Relaxed structures: BaPd2

In BaPd2, every Pd atom was replaced by Al, Cu or Pt. Each began in the structure of BaPd2, and the atoms and the lattice relaxed within its symmetry.

BaPd2 (Fd-3m), relaxed in OFR2 (VASP):
{"group": "Fd-3m", "origin": 2, "cell": {"a": 7.931}, "sites": [["Ba", "8a", 0.125, 0.125, 0.125], ["Pd", "16d", 0, 0, 0.5]]}

BaAl2 (Fd-3m), relaxed in LDA (VASP):
{"group": "Fd-3m", "origin": 2, "cell": {"a": 8.322}, "sites": [["Al", "16d", 0, 0, 0.5], ["Ba", "8a", 0.125, 0.125, 0.125]]}

BaAl2 (Fd-3m), relaxed in r2SCAN+rVV10 (our DFT code):
{"group": "Fd-3m", "origin": 2, "cell": {"a": 8.475}, "sites": [["Al", "16d", 0, 0, 0.5], ["Ba", "8a", 0.125, 0.125, 0.125]]}

BaAl2 (Fd-3m), relaxed in OFR2 (VASP):
{"group": "Fd-3m", "origin": 2, "cell": {"a": 8.436}, "sites": [["Al", "16d", 0, 0, 0.5], ["Ba", "8a", 0.125, 0.125, 0.125]]}

BaCu2 (Fd-3m), unstable to distortion according to a learned potential, relaxed in PBEsol (our DFT code):
{"group": "Fd-3m", "origin": 2, "cell": {"a": 7.818}, "sites": [["Ba", "8a", 0.125, 0.125, 0.125], ["Cu", "16d", 0, 0, 0.5]]}

BaCu2 (Fd-3m), unstable to distortion according to a learned potential, relaxed in LDA (VASP):
{"group": "Fd-3m", "origin": 2, "cell": {"a": 7.713}, "sites": [["Ba", "8a", 0.125, 0.125, 0.125], ["Cu", "16d", 0, 0, 0.5]]}

BaCu2 (Fd-3m), unstable to distortion according to a learned potential, relaxed in r2SCAN+rVV10 (our DFT code):
{"group": "Fd-3m", "origin": 2, "cell": {"a": 7.898}, "sites": [["Ba", "8a", 0.125, 0.125, 0.125], ["Cu", "16d", 0, 0, 0.5]]}

BaCu2 (Fd-3m), unstable to distortion according to a learned potential, relaxed in OFR2 (VASP):
{"group": "Fd-3m", "origin": 2, "cell": {"a": 7.851}, "sites": [["Ba", "8a", 0.125, 0.125, 0.125], ["Cu", "16d", 0, 0, 0.5]]}

BaPt2 (Fd-3m), relaxed in OFR2 (VASP):
{"group": "Fd-3m", "origin": 2, "cell": {"a": 7.923}, "sites": [["Ba", "8a", 0.125, 0.125, 0.125], ["Pt", "16d", 0, 0, 0.5]]}

BaCu2 (Fd-3m), held on the lattice of BaPd2, relaxed in r2SCAN (our DFT code):
{"group": "Fd-3m", "origin": 2, "cell": {"a": 8.012}, "sites": [["Ba", "8a", 0.125, 0.125, 0.125], ["Cu", "16d", 0, 0, 0.5]]}

BaCu2 (Fd-3m), held on the lattice of BaPd2, relaxed in PBEsol (our DFT code):
{"group": "Fd-3m", "origin": 2, "cell": {"a": 7.901}, "sites": [["Ba", "8a", 0.125, 0.125, 0.125], ["Cu", "16d", 0, 0, 0.5]]}

BaCu2 (Fd-3m), held on the lattice of BaPd2, relaxed in LDA (VASP):
{"group": "Fd-3m", "origin": 2, "cell": {"a": 7.817}, "sites": [["Ba", "8a", 0.125, 0.125, 0.125], ["Cu", "16d", 0, 0, 0.5]]}

BaCu2 (Fd-3m), held on the lattice of BaPd2, relaxed in r2SCAN+rVV10 (our DFT code):
{"group": "Fd-3m", "origin": 2, "cell": {"a": 7.959}, "sites": [["Ba", "8a", 0.125, 0.125, 0.125], ["Cu", "16d", 0, 0, 0.5]]}

BaCu2 (Fd-3m), held on the lattice of BaPd2, relaxed in OFR2 (VASP):
{"group": "Fd-3m", "origin": 2, "cell": {"a": 7.931}, "sites": [["Ba", "8a", 0.125, 0.125, 0.125], ["Cu", "16d", 0, 0, 0.5]]}
